Relaxed structures: Li2H2OTe

In Li2H2OTe, every Li atom was replaced by Na or Ag. Each began in the structure of Li2H2OTe, and the atoms and the lattice relaxed within its symmetry.

Li2H2OTe (Pm), unstable to distortion according to a learned potential, relaxed in PBEsol (Quantum ESPRESSO):
{"group": "Pm", "cell": {"a": 4.003, "b": 4.104, "c": 4.762, "beta": 90.14}, "sites": [["H", "1a", 0.7283, 0, 0.3485], ["H", "1b", 0.6574, 0.5, 0.6386], ["Li", "1a", 0.6483, 0, 0.8835], ["Li", "1b", 0.157, 0.5, 0.9226], ["O", "1b", 0.6559, 0.5, 0.8438], ["Te", "1a", 0.1531, 0, 0.363]]}

Ag2H2OTe (Pm), unstable to distortion according to a learned potential, relaxed in PBEsol (Quantum ESPRESSO):
{"group": "Pm", "cell": {"a": 4.382, "b": 4.606, "c": 5.152, "beta": 104.62}, "sites": [["Ag", "1a", 0.4899, 0, 0.8922], ["Ag", "1b", 0.1986, 0.5, 0.0356], ["H", "1a", 0.8163, 0, 0.2368], ["H", "1b", 0.6035, 0.5, 0.6489], ["O", "1b", 0.6653, 0.5, 0.8447], ["Te", "1a", 0.2264, 0, 0.3418]]}
